Relaxed structures: Ge3Si3N8

In Ge3Si3N8, one N atom in 16 (next to 3 Si) was replaced by C, O or S. All runs used one cell of 28 atoms, in which the atoms and the lattice relaxed.

C substituting for N (next to 3 Si) in Ge3Si3N8 (P-6), 1 in 16, spin-polarized, relaxed in PBEsol (GPAW):
{"group": "P-6", "cell": {"a": 7.929, "c": 6.004}, "sites": [["C", "1d", "1/3", "2/3", 0.5], ["Ge", "6l", 0.4, 0.1705, 0.249], ["N", "1c", "1/3", "2/3", 0], ["N", "2i", "2/3", "1/3", 0.251], ["N", "3j", 0.3194, 0.0153, 0], ["N", "3k", 0.3072, 0.0213, 0.5], ["N", "6l", 0.0385, 0.6965, 0.2475], ["Si", "3j", 0.1749, 0.7621, 0], ["Si", "3k", 0.1709, 0.7678, 0.5]]}

O substituting for N (next to 3 Si) in Ge3Si3N8 (P-6), 1 in 16, spin-polarized, relaxed in PBEsol (GPAW):
{"group": "P-6", "cell": {"a": 7.924, "c": 6.022}, "sites": [["Ge", "6l", 0.1699, 0.4004, 0.2506], ["N", "1f", "2/3", "1/3", 0.5], ["N", "2h", "1/3", "2/3", 0.2502], ["N", "3j", 0.014, 0.3189, 0], ["N", "3k", 0.0156, 0.3127, 0.5], ["N", "6l", 0.349, 0.3069, 0.2491], ["O", "1e", "2/3", "1/3", 0], ["Si", "3j", 0.4049, 0.2344, 0], ["Si", "3k", 0.4141, 0.2367, 0.5]]}

S substituting for N (next to 3 Si) in Ge3Si3N8 (P-6), 1 in 16, relaxed in PBEsol (GPAW):
{"group": "P-6", "cell": {"a": 8.09, "c": 6.025}, "sites": [["Ge", "6l", 0.4039, 0.1705, 0.2446], ["N", "1c", "1/3", "2/3", 0], ["N", "2i", "2/3", "1/3", 0.2521], ["N", "3j", 0.3317, 0.0117, 0], ["N", "3k", 0.3098, 0.0261, 0.5], ["N", "6l", 0.0354, 0.7079, 0.2438], ["S", "1d", "1/3", "2/3", 0.5], ["Si", "3j", 0.1792, 0.764, 0], ["Si", "3k", 0.1497, 0.7862, 0.5]]}
